Monoclinic FeIrPtNi from first principles

This crystal was modelled from FeCoPtNi (P2/m; itself made from NiPt by substitution) by replacing Co by Ir.

Method
PBEsol: plane-wave DFT (GPAW), gave the structure
SevenNet-0: machine-learned potential, relaxed for itself
r2SCAN: meta-GGA DFT (VASP), at the PBEsol geometry

Computing times, on virtual CPUs of a shared server
Method | k-points | One run
PBEsol (GPAW) | 9×14×9 | 6 min on 8 CPUs
r2SCAN (VASP) | 9×14×9 | not given
SevenNet-0 | n/a | under 1 s on 1 CPU
One run is the wall time to compute the 4-atom cell from scratch, at fixed geometry with those k-points, plus any analysis of its bands, orbitals and charges, which differs between methods.

The density of states is a broadened average over interpolated bands, and can be 20% or more from the value at the Fermi level itself. Bulk FeIrPtNi was computed with parallel spins. At its relaxed geometry under PBEsol, one antiparallel start ends about 20 meV per magnetic atom lower, so the moment, gap and stability given are not the ground state's.

Structure
data_FeIrPtNi
_symmetry_space_group_name_H-M 'P2/m'
_symmetry_Int_Tables_number 10
_cell_length_a 4.476
_cell_length_b 2.671
_cell_length_c 4.624
_cell_angle_alpha 90
_cell_angle_beta 109.63
_cell_angle_gamma 90
loop_
_atom_site_label
_atom_site_fract_x
_atom_site_fract_y
_atom_site_fract_z
Fe1 0 0 0
Ir1 0.5 0.5 0
Ni1 0 0.5 0.5
Pt1 0.5 0 0.5

Stability
At 0 K, SevenNet-0 finds it unstable, with imaginary vibration in a supercell of 64 atoms (down to 32i cm⁻¹).

Properties
Property | Method and value
Formation energy (eV/atom) | PBEsol gives −0.027, SevenNet-0 gives −0.029
Spin moment per atom (μB) | PBEsol gives 1.02, r2SCAN gives 1.21
Volume per atom (Å³) | PBEsol gives 13.02, SevenNet-0 gives 13.25
Bulk modulus (GPa) | SevenNet-0 gives 252
Density of states at E_F (states/eV per atom) | PBEsol gives 1.09, r2SCAN gives 0.66

It has no band gap in PBEsol, and the states at the Fermi level are mainly Fe d, Ni d and Ir d. Local-orbital PBE in the program CP2K has no result, as it didn't converge within the allowed steps.